Monoclinic In2SSeTe from first principles

This crystal was derived from Ga2SSeTe (Cm; itself made from Ga2Se3 by substitution) by replacing Ga by In.

Method
The geometry is from r2SCAN (our DFT code, 500 eV cutoff) under symmetry constraints. Single-point runs followed with the hybrid HSE06 (our DFT code).

Computing times, on virtual CPUs of a shared AMD EPYC server
Method | k-points | One run
r2SCAN (our DFT code) | 7×5×7 | 84 s on 1 CPU
mBJ (VASP) | 7×5×7 | not given
mTASK (VASP) | 7×5×7 | not given
HSE06 (our DFT code) | 4×3×4 | 62 s on 1 CPU
DD-RSH-CAM (VASP) | 4×3×4 | not given
One run is the wall time to compute the 5-atom cell from scratch, at fixed geometry with those k-points, plus any analysis of its bands, orbitals and charges, which differs between methods. One run of DD-RSH-CAM (VASP) leaves out the run for its permittivity.

Spin-orbit coupling is left out of the properties listed below, though the crystal holds Te. The formation energy's elemental references include the S8 molecule. For the thermal conductivity, force constants were fitted to randomly displaced supercells, with k-meshes of their own, for the phonons' Boltzmann equation with three-phonon, four-phonon and isotope scattering. The crystal is perfect, ordered and at its 0 K volume, and conduction and scattering by electrons are left out. With r2SCAN or PBEsol, half of about 90 measured crystals came within a fifth and nine in ten within a factor of 2, not counting the softest and most anharmonic, for which no value is given. A random alloy can conduct several times less than an ordered one, and tens of times less if its masses differ widely. A learned potential lacks long-range dipole forces, and is typically 10 to 25% from DFT.

Structure
The crystal is monoclinic (Cm). Its primitive cell in POSCAR format:
In2SSeTe
1.0
0 4.1871 0
-2.5089 0 5.5017
4.3075 -2.0935 5.5758
S In Se Te
1 2 1 1
Direct
0.6618 0.5873 0.3235
0.8355 0.1874 0.671
0.1553 0.8418 0.3105
0.996 0.272 0.9919
0.3515 0.8616 0.703

Stability
At 0 K, r2SCAN finds no imaginary vibration at the zone centre.

Properties
Method | Band gap (eV) | Formation energy (eV/atom) | Volume per atom (Å³) | Mean lattice thermal conductivity at 300 K (W/(m K))
r2SCAN | 0.77 | −0.598 | 31.56 | 2.55
HSE06 | 1.23 | n/a | n/a | n/a

In r2SCAN the gap is indirect; the valence edge is mainly Se p. Local-orbital LDA in the program CP2K disagrees on the band gap, giving 0.08 eV. LDA in the program VASP disagrees on the band gap, giving 0.20 eV.